Zr2O3Te (Pmm2)

This crystal was derived from Zr2O3Se (Pmm2; itself made from ZrO2 by substitution) by replacing Se by Te.

We optimised the atoms and lattice with plane-wave PBE in VASP, keeping the symmetry. We then ran the hybrid HSE06@PBE (GPAW) and r2SCAN+rVV10 (VASP) on the result. For comparison we relaxed it with the machine-learned potential SevenNet-0+D3(BJ).

Computing times, on virtual CPUs of a shared server
Method | k-points | One run
PBE (VASP) | 7×4×4 | not given
r2SCAN+rVV10 (VASP) | 7×4×4 | not given
HSE06@PBE (GPAW) | 4×2×2 | 4.8 min on 4 CPUs
SevenNet-0+D3(BJ) | n/a | under 1 s on 1 CPU
One run is the wall time to compute the 12-atom cell from scratch, at fixed geometry with those k-points, plus any analysis of its bands, orbitals and charges, which differs between methods.

Spin-orbit coupling is left out of the properties listed below, though the crystal holds Te.

The crystal is orthorhombic, Pmm2 (No. 25), with a = 4.021 Å, b = 7.320 Å, c = 8.312 Å. Its sites are O 2g (0, 0.302, 0.340), 2g (0, 0.276, 0.969), 1d (1/2, 1/2, 0.543), 1d (1/2, 1/2, 0.200); Te 1c (1/2, 0, 0.652), 1c (1/2, 0, 0.158); Zr 1a (0, 0, 0.921), 2h (1/2, 0.289, 0.400), 1b (0, 1/2, 0.107).

Property | Method and value
Band gap (eV) | PBE gives 0.33, HSE06@PBE gives 1.11, r2SCAN+rVV10 gives 0.59
Formation energy (eV/atom) | PBE gives −2.554, SevenNet-0+D3(BJ) gives −2.484
Volume per atom (Å³) | PBE gives 20.39, SevenNet-0+D3(BJ) gives 19.59
Harmonic-mean electron mass (m_e) | PBE gives 0.440

In PBE the gap is indirect; the valence edge is mainly Te p; the conduction edge is mainly Zr d.

At 0 K, SevenNet-0+D3(BJ) finds it unstable against strain.